Relaxed structures: CaAgCu4

In CaAgCu4, every Ag atom was replaced by Rh, Cd or Au. Each began in the structure of CaAgCu4, and the atoms and the lattice relaxed within its symmetry.

CaAgCu4 (F-43m), relaxed in vdW-DF3-opt2 (Quantum ESPRESSO):
{"group": "F-43m", "cell": {"a": 7.09}, "sites": [["Ag", "4c", 0.25, 0.25, 0.25], ["Ca", "4a", 0, 0, 0], ["Cu", "16e", 0.1242, 0.1242, 0.6242]]}

CaAgCu4 (F-43m), relaxed in WC (GPAW):
{"group": "F-43m", "cell": {"a": 7.077}, "sites": [["Ag", "4c", 0.25, 0.25, 0.25], ["Ca", "4a", 0, 0, 0], ["Cu", "16e", 0.1242, 0.1242, 0.6242]]}

CaRhCu4 (F-43m), relaxed in vdW-DF3-opt2 (Quantum ESPRESSO):
{"group": "F-43m", "cell": {"a": 6.954}, "sites": [["Ca", "4a", 0, 0, 0], ["Cu", "16e", 0.1242, 0.1242, 0.6242], ["Rh", "4c", 0.25, 0.25, 0.25]]}

CaRhCu4 (F-43m), relaxed in WC (GPAW):
{"group": "F-43m", "cell": {"a": 6.953}, "sites": [["Ca", "4a", 0, 0, 0], ["Cu", "16e", 0.1242, 0.1242, 0.6242], ["Rh", "4c", 0.25, 0.25, 0.25]]}

CaCdCu4 (F-43m), relaxed in PBEsol (our DFT code):
{"group": "F-43m", "cell": {"a": 7.121}, "sites": [["Ca", "4a", 0, 0, 0], ["Cd", "4c", 0.25, 0.25, 0.25], ["Cu", "16e", 0.1242, 0.1242, 0.6242]]}

CaCdCu4 (F-43m), relaxed in vdW-DF3-opt2 (Quantum ESPRESSO):
{"group": "F-43m", "cell": {"a": 7.15}, "sites": [["Ca", "4a", 0, 0, 0], ["Cd", "4c", 0.25, 0.25, 0.25], ["Cu", "16e", 0.1243, 0.1243, 0.6243]]}

CaCdCu4 (F-43m), relaxed in WC (GPAW):
{"group": "F-43m", "cell": {"a": 7.14}, "sites": [["Ca", "4a", 0, 0, 0], ["Cd", "4c", 0.25, 0.25, 0.25], ["Cu", "16e", 0.1242, 0.1242, 0.6242]]}

CaAuCu4 (F-43m), relaxed in vdW-DF3-opt2 (Quantum ESPRESSO):
{"group": "F-43m", "cell": {"a": 7.069}, "sites": [["Au", "4c", 0.25, 0.25, 0.25], ["Ca", "4a", 0, 0, 0], ["Cu", "16e", 0.1243, 0.1243, 0.6243]]}

CaAuCu4 (F-43m), relaxed in WC (GPAW):
{"group": "F-43m", "cell": {"a": 7.061}, "sites": [["Au", "4c", 0.25, 0.25, 0.25], ["Ca", "4a", 0, 0, 0], ["Cu", "16e", 0.1243, 0.1243, 0.6243]]}

CaRhCu4 (F-43m), held on the lattice of CaAgCu4, relaxed in r2SCAN (our DFT code):
{"group": "F-43m", "cell": {"a": 7.109}, "sites": [["Ca", "4a", 0, 0, 0], ["Cu", "16e", 0.1241, 0.1241, 0.6241], ["Rh", "4c", 0.25, 0.25, 0.25]]}

CaRhCu4 (F-43m), held on the lattice of CaAgCu4, relaxed in PBEsol (our DFT code):
{"group": "F-43m", "cell": {"a": 7.055}, "sites": [["Ca", "4a", 0, 0, 0], ["Cu", "16e", 0.1241, 0.1241, 0.6241], ["Rh", "4c", 0.25, 0.25, 0.25]]}

CaRhCu4 (F-43m), held on the lattice of CaAgCu4, relaxed in vdW-DF3-opt2 (Quantum ESPRESSO):
{"group": "F-43m", "cell": {"a": 7.09}, "sites": [["Ca", "4a", 0, 0, 0], ["Cu", "16e", 0.1242, 0.1242, 0.6242], ["Rh", "4c", 0.25, 0.25, 0.25]]}

CaRhCu4 (F-43m), held on the lattice of CaAgCu4, relaxed in WC (GPAW):
{"group": "F-43m", "cell": {"a": 7.077}, "sites": [["Ca", "4a", 0, 0, 0], ["Cu", "16e", 0.1241, 0.1241, 0.6241], ["Rh", "4c", 0.25, 0.25, 0.25]]}
